Relaxed structures: TiNbAlC

A uniaxial stress strained TiNbAlC along [0001]. Positive strain is tensile. The atoms and the rest of the lattice relaxed, so that the only stress is the imposed one.

TiNbAlC (P-3m1), relaxed in r2SCAN (VASP):
{"group": "P-3m1", "cell": {"a": 3.074, "c": 27.751}, "sites": [["Al", "2d", "1/3", "2/3", 0.123], ["Al", "2d", "1/3", "2/3", 0.6265], ["C", "1a", 0, 0, 0], ["C", "1b", 0, 0, 0.5], ["C", "2c", 0, 0, 0.2455], ["Nb", "2d", "1/3", "2/3", 0.2921], ["Nb", "2d", "1/3", "2/3", 0.4548], ["Ti", "2d", "1/3", "2/3", 0.7951], ["Ti", "2d", "1/3", "2/3", 0.9585]]}

TiNbAlC (P-3m1), relaxed in PBEsol (VASP):
{"group": "P-3m1", "cell": {"a": 3.057, "c": 27.584}, "sites": [["Al", "2d", "1/3", "2/3", 0.1229], ["Al", "2d", "1/3", "2/3", 0.6265], ["C", "1a", 0, 0, 0], ["C", "1b", 0, 0, 0.5], ["C", "2c", 0, 0, 0.2455], ["Nb", "2d", "1/3", "2/3", 0.2918], ["Nb", "2d", "1/3", "2/3", 0.455], ["Ti", "2d", "1/3", "2/3", 0.795], ["Ti", "2d", "1/3", "2/3", 0.9588]]}

TiNbAlC (P-3m1), -1.5% uniaxial strain along [0001], relaxed in r2SCAN (VASP):
{"group": "P-3m1", "cell": {"a": 3.084, "c": 27.335}, "sites": [["Al", "2d", "1/3", "2/3", 0.1229], ["Al", "2d", "1/3", "2/3", 0.6265], ["C", "1a", 0, 0, 0], ["C", "1b", 0, 0, 0.5], ["C", "2c", 0, 0, 0.2454], ["Nb", "2d", "1/3", "2/3", 0.2923], ["Nb", "2d", "1/3", "2/3", 0.4546], ["Ti", "2d", "1/3", "2/3", 0.7955], ["Ti", "2d", "1/3", "2/3", 0.9583]]}

TiNbAlC (P-3m1), -1.5% uniaxial strain along [0001], relaxed in PBEsol (VASP):
{"group": "P-3m1", "cell": {"a": 3.068, "c": 27.17}, "sites": [["Al", "2d", "1/3", "2/3", 0.1228], ["Al", "2d", "1/3", "2/3", 0.6266], ["C", "1a", 0, 0, 0], ["C", "1b", 0, 0, 0.5], ["C", "2c", 0, 0, 0.2454], ["Nb", "2d", "1/3", "2/3", 0.2919], ["Nb", "2d", "1/3", "2/3", 0.4547], ["Ti", "2d", "1/3", "2/3", 0.7954], ["Ti", "2d", "1/3", "2/3", 0.9585]]}

TiNbAlC (P-3m1), -3% uniaxial strain along [0001], relaxed in r2SCAN (VASP):
{"group": "P-3m1", "cell": {"a": 3.097, "c": 26.918}, "sites": [["Al", "2d", "1/3", "2/3", 0.1229], ["Al", "2d", "1/3", "2/3", 0.6265], ["C", "1a", 0, 0, 0], ["C", "1b", 0, 0, 0.5], ["C", "2c", 0, 0, 0.2454], ["Nb", "2d", "1/3", "2/3", 0.2926], ["Nb", "2d", "1/3", "2/3", 0.4544], ["Ti", "2d", "1/3", "2/3", 0.7957], ["Ti", "2d", "1/3", "2/3", 0.958]]}

TiNbAlC (P-3m1), -3% uniaxial strain along [0001], relaxed in PBEsol (VASP):
{"group": "P-3m1", "cell": {"a": 3.08, "c": 26.756}, "sites": [["Al", "2d", "1/3", "2/3", 0.1228], ["Al", "2d", "1/3", "2/3", 0.6266], ["C", "1a", 0, 0, 0], ["C", "1b", 0, 0, 0.5], ["C", "2c", 0, 0, 0.2453], ["Nb", "2d", "1/3", "2/3", 0.2921], ["Nb", "2d", "1/3", "2/3", 0.4545], ["Ti", "2d", "1/3", "2/3", 0.7957], ["Ti", "2d", "1/3", "2/3", 0.9582]]}

TiNbAlC (P-3m1), -4.5% uniaxial strain along [0001], relaxed in r2SCAN (VASP):
{"group": "P-3m1", "cell": {"a": 3.111, "c": 26.502}, "sites": [["Al", "2d", "1/3", "2/3", 0.1229], ["Al", "2d", "1/3", "2/3", 0.6265], ["C", "1a", 0, 0, 0], ["C", "1b", 0, 0, 0.5], ["C", "2c", 0, 0, 0.2454], ["Nb", "2d", "1/3", "2/3", 0.2928], ["Nb", "2d", "1/3", "2/3", 0.4542], ["Ti", "2d", "1/3", "2/3", 0.7959], ["Ti", "2d", "1/3", "2/3", 0.9577]]}

TiNbAlC (P-3m1), -4.5% uniaxial strain along [0001], relaxed in PBEsol (VASP):
{"group": "P-3m1", "cell": {"a": 3.094, "c": 26.342}, "sites": [["Al", "2d", "1/3", "2/3", 0.1228], ["Al", "2d", "1/3", "2/3", 0.6266], ["C", "1a", 0, 0, 0], ["C", "1b", 0, 0, 0.5], ["C", "2c", 0, 0, 0.2453], ["Nb", "2d", "1/3", "2/3", 0.2923], ["Nb", "2d", "1/3", "2/3", 0.4543], ["Ti", "2d", "1/3", "2/3", 0.796], ["Ti", "2d", "1/3", "2/3", 0.958]]}

TiNbAlC (P-3m1), -4.5% uniaxial strain along [0001], other dimensions held, relaxed in r2SCAN (VASP):
{"group": "P-3m1", "cell": {"a": 3.073, "c": 26.502}, "sites": [["Al", "2d", "1/3", "2/3", 0.1226], ["Al", "2d", "1/3", "2/3", 0.6268], ["C", "1a", 0, 0, 0], ["C", "1b", 0, 0, 0.5], ["C", "2c", 0, 0, 0.2448], ["Nb", "2d", "1/3", "2/3", 0.2925], ["Nb", "2d", "1/3", "2/3", 0.4538], ["Ti", "2d", "1/3", "2/3", 0.7967], ["Ti", "2d", "1/3", "2/3", 0.9576]]}

TiNbAlC (P-3m1), -4.5% uniaxial strain along [0001], other dimensions held, relaxed in PBEsol (VASP):
{"group": "P-3m1", "cell": {"a": 3.057, "c": 26.342}, "sites": [["Al", "2d", "1/3", "2/3", 0.1225], ["Al", "2d", "1/3", "2/3", 0.6269], ["C", "1a", 0, 0, 0], ["C", "1b", 0, 0, 0.5], ["C", "2c", 0, 0, 0.2447], ["Nb", "2d", "1/3", "2/3", 0.2921], ["Nb", "2d", "1/3", "2/3", 0.454], ["Ti", "2d", "1/3", "2/3", 0.7967], ["Ti", "2d", "1/3", "2/3", 0.9578]]}
